Relaxed structures: In5Ga2P4As3

One point defect at a time was put into In5Ga2P4As3: P vacancy (site 4 of 4); As vacancy (site 3 of 3). The perfect cell has 42 atoms. Its lattice was held, and the atoms relaxed.

A neutral P vacancy (site 4 of 4) in In5Ga2P4As3 (Cm), 42-atom cell, relaxed in r2SCAN:
41
Lattice="6.2174 -3.5896 -0.0011 6.2175 3.5898 -0.0006 2.0693 1.1985 23.8239" pbc="T T T"
In 4.144 0.166 0.111
In 6.3 -3.492 0.227
In 8.202 0.099 0.228
As 4.143 -2.284 1.061
As 8.348 -2.264 1.287
As 6.155 1.326 1.29
Ga 4.143 -1.696 3.372
Ga 8.31 -2.321 3.794
Ga 6.193 1.27 3.798
P 6.239 -1.126 4.291
P 8.265 2.465 4.291
In 4.146 2.093 6.134
In 6.202 -1.348 6.856
In 8.306 2.242 6.856
P 8.407 -0.223 7.49
P 6.102 3.367 7.492
P 4.146 -0.065 7.603
In 8.346 -0.119 10.062
In 6.163 3.471 10.064
In 4.145 -0.036 10.153
As 2.025 1.1 11.105
As 6.267 1.099 11.103
As 10.362 1.133 11.113
Ga 2.057 1.145 13.568
Ga 6.231 1.145 13.566
Ga 10.361 1.144 13.573
P 6.213 -1.239 14.294
P 4.145 2.342 14.278
P 8.29 2.35 14.297
In 6.215 -1.201 16.873
In 4.146 2.386 16.865
In 8.286 2.389 16.878
P 4.142 -0.001 17.781
P 8.291 -0.004 17.777
P 12.431 0.004 17.784
In 4.124 0.035 20.344
In 8.306 0.032 20.341
In 12.429 0.064 20.353
As 6.215 1.245 21.313
As 8.294 -2.345 21.391
As 10.349 1.246 21.392

A neutral P vacancy (site 4 of 4) in In5Ga2P4As3 (Cm), 42-atom cell, relaxed in PBEsol:
41
Lattice="6.1939 -3.5761 -0.0004 6.194 3.5761 -0.0002 2.0634 1.1928 23.7299" pbc="T T T"
In 4.128 0.173 0.112
In 6.284 -3.479 0.234
In 8.163 0.098 0.235
As 4.127 -2.273 1.049
As 8.321 -2.252 1.304
As 6.127 1.325 1.307
Ga 4.128 -1.686 3.363
Ga 8.304 -2.298 3.81
Ga 6.145 1.278 3.813
P 6.226 -1.113 4.277
P 8.224 2.464 4.277
In 4.131 2.075 6.09
In 6.178 -1.354 6.826
In 8.277 2.223 6.827
P 8.384 -0.237 7.448
P 6.071 3.339 7.45
P 4.131 -0.065 7.566
In 8.321 -0.124 10.008
In 6.135 3.453 10.011
In 4.13 -0.033 10.106
As 2.012 1.092 11.056
As 6.25 1.092 11.054
As 10.324 1.13 11.065
Ga 2.05 1.14 13.518
Ga 6.209 1.141 13.516
Ga 10.322 1.14 13.525
P 6.19 -1.235 14.237
P 4.13 2.332 14.218
P 8.26 2.341 14.241
In 6.192 -1.196 16.805
In 4.132 2.377 16.796
In 8.255 2.38 16.812
P 4.128 -0.001 17.708
P 8.261 -0.005 17.704
P 12.385 0.005 17.714
In 4.108 0.032 20.26
In 8.279 0.029 20.257
In 12.384 0.063 20.273
As 6.194 1.238 21.227
As 8.265 -2.338 21.313
As 10.311 1.24 21.314

A neutral P vacancy (site 4 of 4) in In5Ga2P4As3 (Cm), 42-atom cell, relaxed in r2SCAN+rVV10:
41
Lattice="6.1938 -3.576 -0.0017 6.194 3.5764 -0.0008 2.0599 1.1949 23.7225" pbc="T T T"
In 4.128 0.163 0.114
In 6.282 -3.48 0.232
In 8.166 0.096 0.232
As 10.321 1.295 1.058
As 8.321 -2.255 1.294
As 6.129 1.321 1.297
Ga 4.128 -1.703 3.364
Ga 8.291 -2.301 3.791
Ga 6.158 1.275 3.794
P 6.217 -1.118 4.275
P 8.233 2.459 4.276
In 4.129 2.084 6.066
In 6.177 -1.344 6.832
In 8.275 2.232 6.832
P 8.385 -0.229 7.448
P 6.067 3.347 7.45
P 4.129 -0.051 7.562
In 8.318 -0.118 10.011
In 6.133 3.459 10.013
In 4.128 -0.026 10.103
As 2.011 1.098 11.055
As 6.246 1.098 11.052
As 10.322 1.137 11.061
Ga 2.047 1.142 13.508
Ga 6.207 1.142 13.505
Ga 10.32 1.143 13.513
P 6.188 -1.233 14.229
P 4.128 2.335 14.21
P 8.257 2.343 14.233
In 6.19 -1.196 16.799
In 4.13 2.378 16.789
In 8.253 2.381 16.805
P 4.125 -0.001 17.706
P 8.259 -0.005 17.701
P 12.382 0.005 17.712
In 4.106 0.032 20.258
In 8.275 0.029 20.254
In 12.381 0.063 20.271
As 6.191 1.237 21.226
As 8.263 -2.338 21.308
As 10.308 1.239 21.308

A neutral As vacancy (site 3 of 3) in In5Ga2P4As3 (Cm), 42-atom cell, spin-polarized, relaxed in r2SCAN:
41
Lattice="6.2174 -3.5896 -0.0011 6.2175 3.5898 -0.0006 2.0693 1.1985 23.8239" pbc="T T T"
In 7.952 0.195 0.196
In 4.518 0.259 0.198
In 6.18 3.136 0.199
As 2.048 1.172 0.932
As 10.372 1.23 0.931
Ga 8.285 -2.394 3.357
Ga 10.362 1.203 3.357
Ga 6.217 1.199 3.783
P 6.216 -1.192 4.134
P 10.361 -1.194 4.126
P 8.287 2.394 4.135
In 6.216 -1.194 6.731
In 10.36 -1.194 6.725
In 8.288 2.395 6.732
P 4.143 0.003 7.609
P 8.29 0.001 7.61
P 12.432 0.002 7.608
In 4.141 0.001 10.18
In 8.291 -0.001 10.181
In 12.432 0.004 10.179
As 2.07 1.196 11.167
As 6.216 1.198 11.16
As 10.36 1.199 11.166
Ga 2.071 1.196 13.635
Ga 6.217 1.198 13.631
Ga 10.36 1.198 13.634
P 6.216 -1.195 14.323
P 4.144 2.393 14.323
P 8.289 2.393 14.331
In 6.216 -1.194 16.909
In 4.142 2.392 16.909
In 8.29 2.392 16.922
P 4.149 0.004 17.795
P 8.289 -0.007 17.795
P 12.428 0.004 17.784
In 4.127 -0.011 20.367
In 8.29 0.019 20.367
In 6.239 3.576 20.353
As 2.07 1.193 21.373
As 6.218 1.198 21.371
As 10.368 1.193 21.365

A neutral As vacancy (site 3 of 3) in In5Ga2P4As3 (Cm), 42-atom cell, spin-polarized, relaxed in PBEsol:
41
Lattice="6.1939 -3.5761 -0.0004 6.194 3.5761 -0.0002 2.0634 1.1928 23.7299" pbc="T T T"
In 4.512 0.222 0.204
In 7.876 0.218 0.206
In 6.191 3.132 0.208
As 2.064 1.19 0.927
As 10.323 1.193 0.927
Ga 2.066 1.193 3.359
Ga 10.325 1.194 3.359
Ga 6.196 1.194 3.727
P 6.196 -1.193 4.107
P 10.322 -1.189 4.106
P 8.263 2.387 4.108
In 6.195 -1.186 6.697
In 4.134 2.383 6.697
In 8.255 2.383 6.698
P 4.127 0 7.574
P 8.263 -0.001 7.574
P 12.389 0.005 7.573
In 4.126 -0.001 10.135
In 8.261 -0.002 10.136
In 12.387 0.004 10.135
As 2.064 1.192 11.127
As 6.193 1.193 11.119
As 10.322 1.193 11.127
Ga 2.064 1.192 13.597
Ga 6.194 1.193 13.592
Ga 10.322 1.193 13.597
P 6.193 -1.191 14.265
P 4.129 2.384 14.265
P 8.258 2.384 14.274
In 6.192 -1.191 16.836
In 4.128 2.383 16.836
In 8.256 2.384 16.85
P 4.133 0.003 17.724
P 8.257 -0.008 17.724
P 12.379 0.004 17.723
In 4.097 -0.017 20.278
In 8.257 0.032 20.278
In 6.221 3.56 20.278
As 8.256 -2.377 21.301
As 6.185 1.188 21.298
As 10.328 1.188 21.3

A neutral As vacancy (site 3 of 3) in In5Ga2P4As3 (Cm), 42-atom cell, spin-polarized, relaxed in r2SCAN+rVV10:
41
Lattice="6.1938 -3.576 -0.0017 6.194 3.5764 -0.0008 2.0599 1.1949 23.7225" pbc="T T T"
In 7.907 0.204 0.212
In 4.511 0.26 0.214
In 6.161 3.11 0.217
As 2.042 1.17 0.918
As 10.333 1.221 0.917
Ga 8.254 -2.384 3.336
Ga 10.322 1.199 3.337
Ga 6.193 1.196 3.722
P 6.192 -1.188 4.101
P 10.32 -1.188 4.093
P 8.257 2.387 4.101
In 6.192 -1.186 6.689
In 10.321 -1.189 6.683
In 8.254 2.386 6.69
P 4.125 0.003 7.569
P 8.258 0.002 7.57
P 12.384 0.005 7.567
In 4.124 0.001 10.131
In 8.259 0 10.132
In 12.384 0.005 10.129
As 2.061 1.192 11.12
As 6.191 1.194 11.112
As 10.32 1.195 11.118
Ga 2.063 1.192 13.58
Ga 6.193 1.194 13.575
Ga 10.321 1.194 13.578
P 6.192 -1.19 14.262
P 4.127 2.385 14.263
P 8.257 2.385 14.272
In 6.192 -1.189 16.84
In 4.126 2.384 16.841
In 8.258 2.383 16.856
P 4.134 0.004 17.728
P 8.257 -0.008 17.728
P 12.38 0.005 17.717
In 4.108 -0.012 20.291
In 8.258 0.021 20.292
In 6.216 3.563 20.278
As 2.062 1.189 21.301
As 6.193 1.194 21.298
As 10.328 1.189 21.293
